Relaxed structures: Fe3Co2Pd4Ni3

One point defect at a time was put into Fe3Co2Pd4Ni3: Pd-on-Co antisite (next to 2 Co, 4 Fe and 6 Pd); Pd vacancy (site 2 of 4). The perfect cell has 48 atoms. Its lattice was held, and the atoms relaxed.

Fe3Co2Pd4Ni3 (Pmm2), spin-polarized, relaxed in r2SCAN:
{"group": "Pmm2", "cell": {"a": 3.705, "b": 3.719, "c": 10.939}, "sites": [["Co", "1b", 0, 0.5, 0.5032], ["Co", "1d", 0.5, 0.5, 0.3394], ["Fe", "1a", 0, 0, 0.3421], ["Fe", "1a", 0, 0, 0.665], ["Fe", "1a", 0, 0, 0.9937], ["Ni", "1c", 0.5, 0, 0.8295], ["Ni", "1d", 0.5, 0.5, 0.6677], ["Ni", "1d", 0.5, 0.5, 0.9922], ["Pd", "1b", 0, 0.5, 0.165], ["Pd", "1b", 0, 0.5, 0.8304], ["Pd", "1c", 0.5, 0, 0.1654], ["Pd", "1c", 0.5, 0, 0.5065]]}

Fe3Co2Pd4Ni3 (Pmm2), spin-polarized, relaxed in PBEsol:
{"group": "Pmm2", "cell": {"a": 3.662, "b": 3.678, "c": 10.848}, "sites": [["Co", "1c", 0.5, 0, 0.6595], ["Co", "1d", 0.5, 0.5, 0.4987], ["Fe", "1b", 0, 0.5, 0.0062], ["Fe", "1b", 0, 0.5, 0.3353], ["Fe", "1b", 0, 0.5, 0.6587], ["Ni", "1a", 0, 0, 0.17], ["Ni", "1c", 0.5, 0, 0.0073], ["Ni", "1c", 0.5, 0, 0.3327], ["Pd", "1a", 0, 0, 0.4952], ["Pd", "1a", 0, 0, 0.8329], ["Pd", "1d", 0.5, 0.5, 0.1699], ["Pd", "1d", 0.5, 0.5, 0.8338]]}

A neutral Pd-on-Co antisite (next to 2 Co, 4 Fe and 6 Pd) in Fe3Co2Pd4Ni3 (Pmm2), 48-atom cell, spin-polarized, relaxed in r2SCAN:
{"group": "Fmm2", "cell": {"a": 7.41, "b": 14.877, "c": 21.877}, "sites": [["Co", "4a", 0, 0, 0.5445], ["Co", "8b", 0.25, 0.25, 0.127], ["Co", "8c", 0, 0.2498, 0.0445], ["Co", "8d", 0.2471, 0, 0.6287], ["Fe", "16e", 0.2449, 0.1281, 0.5461], ["Fe", "16e", 0.2493, 0.1253, 0.3714], ["Fe", "16e", 0.2496, 0.1247, 0.7081], ["Ni", "4a", 0, 0, 0.2092], ["Ni", "4a", 0, 0, 0.3708], ["Ni", "4a", 0, 0, 0.7095], ["Ni", "4a", 0, 0, 0.8708], ["Ni", "8c", 0, 0.1251, 0.7898], ["Ni", "8c", 0, 0.1251, 0.2899], ["Ni", "8c", 0, 0.2497, 0.8709], ["Ni", "8c", 0, 0.2497, 0.209], ["Pd", "4a", 0, 0, 0.0448], ["Pd", "8b", 0.25, 0.25, 0.2901], ["Pd", "8b", 0.25, 0.25, 0.4572], ["Pd", "8c", 0, 0.1252, 0.6288], ["Pd", "8c", 0, 0.1255, 0.4575], ["Pd", "8c", 0, 0.1255, 0.956], ["Pd", "8c", 0, 0.1264, 0.129], ["Pd", "8d", 0.2473, 0, 0.4556], ["Pd", "8d", 0.2498, 0, 0.2903]]}

A neutral Pd-on-Co antisite (next to 2 Co, 4 Fe and 6 Pd) in Fe3Co2Pd4Ni3 (Pmm2), 48-atom cell, spin-polarized, relaxed in PBEsol:
{"group": "Fmm2", "cell": {"a": 7.355, "b": 14.649, "c": 21.695}, "sites": [["Co", "4a", 0, 0, 0.5451], ["Co", "8b", 0.25, 0.25, 0.1261], ["Co", "8c", 0, 0.2498, 0.5449], ["Co", "8d", 0.247, 0, 0.6286], ["Fe", "16e", 0.2452, 0.1281, 0.5458], ["Fe", "16e", 0.2493, 0.1251, 0.3714], ["Fe", "16e", 0.2496, 0.1249, 0.7079], ["Ni", "4a", 0, 0, 0.2086], ["Ni", "4a", 0, 0, 0.3709], ["Ni", "4a", 0, 0, 0.709], ["Ni", "4a", 0, 0, 0.8709], ["Ni", "8c", 0, 0.125, 0.2899], ["Ni", "8c", 0, 0.125, 0.7901], ["Ni", "8c", 0, 0.2496, 0.7091], ["Ni", "8c", 0, 0.2498, 0.371], ["Pd", "4a", 0, 0, 0.045], ["Pd", "8b", 0.25, 0.25, 0.2901], ["Pd", "8b", 0.25, 0.25, 0.4577], ["Pd", "8c", 0, 0.1252, 0.6279], ["Pd", "8c", 0, 0.1254, 0.4582], ["Pd", "8c", 0, 0.1259, 0.9564], ["Pd", "8c", 0, 0.1271, 0.1287], ["Pd", "8d", 0.2475, 0, 0.4562], ["Pd", "8d", 0.2498, 0, 0.29]]}

A neutral Pd vacancy (site 2 of 4) in Fe3Co2Pd4Ni3 (Pmm2), 48-atom cell, spin-polarized, relaxed in r2SCAN:
{"group": "Fmm2", "cell": {"a": 7.41, "b": 14.877, "c": 21.877}, "sites": [["Co", "8c", 0, 0.1216, 0.9229], ["Co", "8c", 0, 0.1238, 0.4202], ["Co", "16e", 0.244, 0.1231, 0.0013], ["Fe", "8b", 0.25, 0.25, 0.0826], ["Fe", "8b", 0.25, 0.25, 0.2466], ["Fe", "8b", 0.25, 0.25, 0.421], ["Fe", "8d", 0.2332, 0, 0.0782], ["Fe", "8d", 0.2415, 0, 0.9244], ["Fe", "8d", 0.2493, 0, 0.7469], ["Ni", "4a", 0, 0, 0.1642], ["Ni", "4a", 0, 0, 0.6633], ["Ni", "8c", 0, 0.122, 0.0812], ["Ni", "8c", 0, 0.1245, 0.5838], ["Ni", "8c", 0, 0.1248, 0.7458], ["Ni", "8c", 0, 0.1251, 0.2464], ["Ni", "8c", 0, 0.25, 0.6647], ["Pd", "4a", 0, 0, 0.3336], ["Pd", "4a", 0, 0, 0.5042], ["Pd", "4a", 0, 0, 0.8335], ["Pd", "8c", 0, 0.2488, 0.5033], ["Pd", "8c", 0, 0.2498, 0.8334], ["Pd", "16e", 0.2489, 0.124, 0.1643], ["Pd", "16e", 0.2496, 0.1247, 0.8334]]}

A neutral Pd vacancy (site 2 of 4) in Fe3Co2Pd4Ni3 (Pmm2), 48-atom cell, spin-polarized, relaxed in PBEsol:
{"group": "Fmm2", "cell": {"a": 7.355, "b": 14.649, "c": 21.695}, "sites": [["Co", "8c", 0, 0.1214, 0.9234], ["Co", "8c", 0, 0.1247, 0.4208], ["Co", "16e", 0.246, 0.1242, 0.0006], ["Fe", "8b", 0.25, 0.25, 0.0825], ["Fe", "8b", 0.25, 0.25, 0.2466], ["Fe", "8b", 0.25, 0.25, 0.4207], ["Fe", "8d", 0.2325, 0, 0.0768], ["Fe", "8d", 0.236, 0, 0.9254], ["Fe", "8d", 0.2495, 0, 0.2471], ["Ni", "4a", 0, 0, 0.1641], ["Ni", "4a", 0, 0, 0.6634], ["Ni", "8c", 0, 0.1217, 0.0808], ["Ni", "8c", 0, 0.1247, 0.746], ["Ni", "8c", 0, 0.1248, 0.5834], ["Ni", "8c", 0, 0.1251, 0.2466], ["Ni", "8c", 0, 0.2499, 0.1647], ["Pd", "4a", 0, 0, 0.3355], ["Pd", "4a", 0, 0, 0.5028], ["Pd", "4a", 0, 0, 0.8339], ["Pd", "8c", 0, 0.2494, 0.8343], ["Pd", "8c", 0, 0.2498, 0.5025], ["Pd", "16e", 0.2489, 0.1239, 0.164], ["Pd", "16e", 0.2499, 0.1246, 0.334]]}
